Relaxed structures: MnVO4

In MnVO4, one Mn atom in 4 was replaced by Sn or Pt. All runs used one cell of 24 atoms, in which the atoms and the lattice relaxed.

MnVO4 (Cmmm), spin-polarized, relaxed in LDA (VASP):
{"group": "Cmmm", "cell": {"a": 6.245, "b": 6.291, "c": 2.768}, "sites": [["Mn", "2a", 0, 0, 0], ["O", "4h", 0.1986, 0, 0.5], ["O", "4i", 0, 0.2991, 0], ["V", "2c", 0, 0.5, 0.5]]}

Sn substituting for Mn in MnVO4 (Cmmm), 1 in 4, spin-polarized, relaxed in LDA (VASP):
{"group": "Immm", "cell": {"a": 6.301, "b": 6.372, "c": 11.25}, "sites": [["Mn", "2c", 0, 0, 0.5], ["Mn", "4i", 0, 0, 0.259], ["O", "4g", 0, 0.3169, 0], ["O", "4h", 0, 0.2962, 0.5], ["O", "8l", 0, 0.295, 0.2471], ["O", "8m", 0.1989, 0, 0.3769], ["O", "8m", 0.2088, 0, 0.1376], ["Sn", "2a", 0, 0, 0], ["V", "4j", 0, 0.5, 0.1357], ["V", "4j", 0, 0.5, 0.3801]]}

Pt substituting for Mn in MnVO4 (Cmmm), 1 in 4, spin-polarized, relaxed in LDA (VASP):
{"group": "Immm", "cell": {"a": 6.273, "b": 6.315, "c": 11.269}, "sites": [["Mn", "2c", 0, 0, 0.5], ["Mn", "4i", 0, 0, 0.2562], ["O", "4g", 0, 0.3109, 0], ["O", "4h", 0, 0.3013, 0.5], ["O", "8l", 0, 0.2977, 0.2498], ["O", "8m", 0.1986, 0, 0.3766], ["O", "8m", 0.2029, 0, 0.134], ["Pt", "2a", 0, 0, 0], ["V", "4j", 0, 0.5, 0.1306], ["V", "4j", 0, 0.5, 0.3749]]}
